Orthorhombic NbIrAgPt from first principles

This crystal was derived from NbIrRhPt (Pmmm) by replacing Rh by Ag.

How was it computed?
We optimised the atoms and lattice with plane-wave PBEsol, keeping the symmetry. For comparison we relaxed it with the hybrid HSE06.

Computing times, on virtual CPUs of a shared Intel Xeon server
Method | k-points | One run
PBEsol | 11×10×10 | 53 s on 1 CPU
r2SCAN | 11×10×10 | 2 min on 1 CPU
HSE03 | 9×8×8 | 45 s on 4 CPUs
HSE06 | 9×8×8 | 46 s on 4 CPUs
One run is the wall time to compute the 4-atom cell from scratch, at fixed geometry with those k-points, plus any analysis of its bands, orbitals and charges, which differs between methods.

A machine-learned potential finds that this structure, once disturbed, distorts and gains at least 12 meV per atom. The plasma energy is the unscreened one, from the bands' slopes on the Fermi surface, which was sampled on a fine grid of its own, and not on the k-mesh. It is not the plasmon's energy, which is shifted by transitions between bands. Among metals that have been measured, Drude fits to optical data mostly come within 10% of such values for simple and noble metals. They are up to about 40% lower for transition metals and their compounds, and lower still for strongly correlated ones. The mean over directions is a root mean square. Spin-orbit coupling can matter with Ir and Pt: in tests on metals with 5d elements, it lowered the plasma energy by 5% typically and 17% at most. The product ρλ of resistivity and mean free path follows from the Fermi surface alone, which was sampled on a fine grid of its own, and not on the k-mesh. It assumes one mean free path λ for all electrons, and gives neither ρ nor λ by itself. The smaller it is, the less resistivity a thin film's or wire's surfaces add. As a guide to real films it is rough: among metals that have been measured, fits to resistivity against thickness match it for some, and are larger for most, at times tenfold. The mean over directions is a harmonic one. Spin-orbit coupling can matter with Ir and Pt: in tests on W and Pt, it raised ρλ by 10 to 25%. HSE06 tends to make a metal's bands too wide and its moments too large, so a GGA is often nearer to measurement.

Where are the atoms?
The crystal is orthorhombic (Pmmm). Its primitive cell in extended XYZ format, in Å:
4
Lattice="3.9405 0 0 0 3.8021 0 0 0 4.1405" pbc="T T T"
Nb 0 0 0
Ag 1.97 0 2.07
Ir 1.97 1.901 0
Pt 0 1.901 2.07

What does the calculation predict?
Property | PBEsol | HSE06
Formation energy (eV/atom) | −0.150 | −0.182
Volume per atom (Å³) | 15.51 | 15.66
Drude plasma energy (mean over directions), in eV | 4.72 | n/a
Resistivity times mean free path, ρλ (mean over directions), in 10⁻¹⁶ Ω m² | 8.39 | n/a

It has no band gap in PBEsol. It has none in HSE03 or HSE06 either.

What is known of its stability?
At 0 K, PBEsol finds no imaginary vibration at the zone centre, though the machine-learned potential MACE-MPA-0 finds it unstable, with imaginary vibration in a supercell of 32 atoms (down to 45i cm⁻¹).